Relaxed structures: Ca4Ag3Bi8

One point defect at a time was put into Ca4Ag3Bi8: Ca vacancy (11-fold site); Ag vacancy (site 3 of 3); Bi vacancy (site 2 of 4). The perfect cell has 30 atoms. Its lattice was held, and the atoms relaxed.

Ca4Ag3Bi8 (P-4m2), relaxed in PBEsol:
{"group": "P-4m2", "cell": {"a": 4.637, "c": 19.038}, "sites": [["Ag", "1a", 0, 0, 0], ["Ag", "1b", 0.5, 0.5, 0], ["Ag", "1c", 0.5, 0.5, 0.5], ["Bi", "2e", 0, 0, 0.2573], ["Bi", "2f", 0.5, 0.5, 0.2548], ["Bi", "2g", 0, 0.5, 0.0958], ["Bi", "2g", 0, 0.5, 0.5861], ["Ca", "2g", 0, 0.5, 0.39], ["Ca", "2g", 0, 0.5, 0.8791]]}

A neutral Ca vacancy (11-fold site) in Ca4Ag3Bi8 (P-4m2), 30-atom cell, relaxed in PBEsol:
29
Lattice="-4.6366 4.6366 0 -4.6366 -4.6366 0 4.6366 0 19.0375" pbc="T T T"
Bi -6.955 0 1.842
Bi -2.318 0 1.842
Ca -4.637 -2.318 2.245
Ca -4.637 2.318 2.332
Bi -1.986 -2.318 5.005
Bi -4.637 -0.362 4.985
Bi 0 0.362 4.985
Bi -2.651 2.318 5.005
Ca -6.955 0 7.514
Ca -2.318 0 7.514
Bi -4.637 -2.318 7.891
Bi -4.637 2.318 7.967
Ag -2.427 -2.318 9.64
Ag -2.21 2.318 9.64
Bi -2.318 0 11.261
Bi 2.318 0 11.261
Ca 0 -2.318 11.526
Bi -4.637 -0.369 13.607
Bi 0 0.369 13.607
Bi -2.037 -2.318 14.255
Bi -2.6 2.318 14.255
Ca -2.318 0 16.719
Ca 2.318 0 16.719
Bi 0 2.318 17.09
Bi 0 -2.318 17.232
Ag 0 0.065 19.012
Ag -2.224 2.318 19.035
Ag 2.224 2.318 19.035
Ag 0 4.572 19.012

A neutral Ag vacancy (site 3 of 3) in Ca4Ag3Bi8 (P-4m2), 30-atom cell, relaxed in PBEsol:
{"group": "I-42m", "cell": {"a": 6.557, "c": 38.075}, "sites": [["Ag", "2b", 0, 0, 0.5], ["Ag", "4d", 0, 0.5, 0.25], ["Ag", "4e", 0, 0, 0.2503], ["Bi", "4e", 0, 0, 0.122], ["Bi", "4e", 0, 0, 0.3763], ["Bi", "8h", 0, 0.5, 0.1199], ["Bi", "8i", 0.2059, 0.2059, 0.0284], ["Bi", "8i", 0.2476, 0.2476, 0.7972], ["Ca", "8i", 0.2322, 0.2322, 0.4422], ["Ca", "8i", 0.248, 0.248, 0.6883]]}

A neutral Bi vacancy (site 2 of 4) in Ca4Ag3Bi8 (P-4m2), 30-atom cell, relaxed in PBEsol:
29
Lattice="-4.6366 4.6366 0 -4.6366 -4.6366 0 4.6366 0 19.0375" pbc="T T T"
Ag -6.453 -2.322 0.064
Ag -4.394 -0.195 0.071
Ag -9.031 0.189 0.071
Ag -6.87 2.315 0.098
Bi -6.681 -0.022 1.929
Bi -2.045 0.015 1.928
Ca -4.362 2.314 2.114
Ca -4.304 -2.322 2.629
Bi -0.556 -0.555 4.866
Bi -5.193 0.546 4.868
Bi -2.145 2.315 4.947
Ca -7.45 0.019 7.361
Ca -2.81 -0.019 7.362
Bi -0.46 -2.32 7.724
Bi -0.492 2.32 7.786
Ag -2.705 -2.319 9.439
Ag -2.776 2.318 9.441
Bi -2.628 -0.002 11.098
Bi 2.006 0.001 11.099
Ca -0.333 2.319 11.449
Ca -0.327 -2.32 11.535
Bi -4.235 0.041 13.999
Bi 0.401 -0.043 14
Bi -2.047 -2.317 14.327
Bi -1.892 2.315 14.292
Ca -2.048 0.02 16.802
Ca 2.589 -0.025 16.801
Bi 0.275 -2.321 17.05
Bi 0.305 2.315 17.514
